Trigonal RbLiRhF6 from first principles

The starting structure is a calculated one from the Alexandria database (agm005071557).

How was it computed?
The geometry is from r2SCAN (our DFT code, 500 eV cutoff) under symmetry constraints. Single-point runs followed with the hybrid HSE06 (Quantum ESPRESSO). Values from PBEsol (our DFT code) follow a separate relaxation.

Computing times, on virtual CPUs of a shared Intel Xeon server
Method | k-points | One run
r2SCAN (our DFT code) | 5×5×4 | 53 s on 2 CPUs
r2SCAN (VASP) | 5×5×4 | not given
PBEsol (our DFT code) | 5×5×4 | 59 s on 1 CPU
r2SCAN+rVV10 (our DFT code) | 5×5×4 | 53 s on 1 CPU
HSE06 (Quantum ESPRESSO) | 3×3×2 | not given
One run is the wall time to compute the 9-atom cell from scratch, at fixed geometry with those k-points, plus any analysis of its bands, orbitals and charges, which differs between methods.

Bulk RbLiRhF6 was computed with parallel spins. At its relaxed geometry under PBEsol, the lower of two antiparallel starts ends within 15 meV per magnetic atom, so the true order is left open. A review of the runs doubts the band gap from HSE06 (Quantum ESPRESSO), as the run may have ended in a false, metastable or unconverged electronic or spin state.

Where are the atoms?
data_RbLiRhF6
_symmetry_space_group_name_H-M 'P312'
_symmetry_Int_Tables_number 149
_cell_length_a 5.213
_cell_length_b 5.213
_cell_length_c 6.213
_cell_angle_alpha 90
_cell_angle_beta 90
_cell_angle_gamma 120
loop_
_atom_site_label
_atom_site_fract_x
_atom_site_fract_y
_atom_site_fract_z
Li1 0.3333 0.6667 0.5
F1 0.6479 0.0195 0.3266
Rb1 0 0 0
Rh1 0.6667 0.3333 0.5

What is known of its stability?
At 0 K, PBEsol finds no imaginary vibration at the zone centre.

What does the calculation predict?
Property | r2SCAN | HSE06 | PBEsol
Band gap (eV) | 0.38 | 0.74 | 0.00
Formation energy (eV/atom) | −2.412 | n/a | −2.202
Spin moment per atom (μB) | 0.11 | 0.11 | 0.11
Volume per atom (Å³) | 16.25 | n/a | 16.25
Bulk modulus (GPa) | n/a | n/a | 27

In r2SCAN the valence edge is mainly Rh d and F p; the conduction edge is mainly Rh d and F p. Local-orbital PBEsol in the program CP2K has no result, as it didn't converge within the allowed steps. PBEsol+DMFT in the program w2dynamics has no result, as its self-consistent loop didn't settle.